Ir4Co8NiPt (C2)

This crystal was derived from Ir2Co4Pt (Imm2; itself made from Co by substitution) by replacing 50% of the Pt by Ni in an ordered pattern.

Method
The geometry is from r2SCAN (VASP, 450 eV cutoff) under symmetry constraints. Values from PBEsol (VASP) and the machine-learned potential PET-OMat-S follow a separate relaxation.

Computing times, on virtual CPUs of a shared AMD EPYC server
Method | k-points | One run
r2SCAN (VASP) | 7×7×7 | not given
PBEsol (VASP) | 7×7×7 | not given
PET-OMat-S | n/a | under 1 s on 1 CPU
PBEsol+DMFT (w2dynamics) | 8×8×8 | 65 min on 16 CPUs
One run is the wall time to compute the 14-atom cell from scratch, at fixed geometry with those k-points, plus any analysis of its bands, orbitals and charges, which differs between methods. DMFT's k-points and times are for primitive cells, which can have fewer atoms, and one run covers its bands and all the iterations of its loop.

r2SCAN tends to overstate a metal's moments. The density of states is a broadened average over interpolated bands, and can be 20% or more from the value at the Fermi level itself. The spins were started parallel, and another order may lie lower.

Properties
Property | Method and value
Formation energy (eV/atom) | r2SCAN gives 0.025, PBEsol gives 0.024, PET-OMat-S gives 0.020
Spin moment per atom (μB) | r2SCAN gives 1.45, PBEsol gives 0.74
Volume per atom (Å³) | r2SCAN gives 12.49, PBEsol gives 11.78, PET-OMat-S gives 12.26
Bulk modulus (GPa) | PET-OMat-S gives 150
Density of states within 0.4 eV of E_F (states/eV per atom) | r2SCAN gives 1.00, PBEsol gives 1.38

It has no band gap in r2SCAN, and the states at the Fermi level are mainly Co d and Ir d. Dynamical mean-field theory (PBEsol+DMFT in w2dynamics; U = 7.3 eV and J = 0.88 eV on Co d; U = 8.5 eV and J = 0.93 eV on Ni d) describes the paramagnet at 600 K. Such results depend on U and J. The paramagnet is a metal whose quasiparticles are damped, so its mass enhancement is rough. It has a mass enhancement of 2.1 and unscreened d moments of up to 1.0 μB.

Stability
At 0 K, PET-OMat-S finds no imaginary vibration in a supercell of 56 atoms. In r2SCAN it is unstable against its elements.

Structure
The crystal is monoclinic (C2). Its primitive cell in fractional coordinates:
a, b, c = 4.471, 4.471, 9.435 Å; α, β, γ = 85.94°, 103.71°, 107.39°
Co 0.0706 0.5 0.1413
Co 0.57 0 0.14
Co 0.2154 0.5 0.4307
Co 0.7154 0 0.4308
Co 0.3579 0.5 0.7158
Co 0.8586 0 0.7171
Co 0.4244 0 0.8488
Co 0.9277 0.5 0.8555
Ir 0.9973 0 0.9946
Ir 0.4963 0.5 0.9927
Ir 0.1463 0 0.2927
Ir 0.6424 0.5 0.2849
Ni 0.2885 0 0.577
Pt 0.7891 0.5 0.5782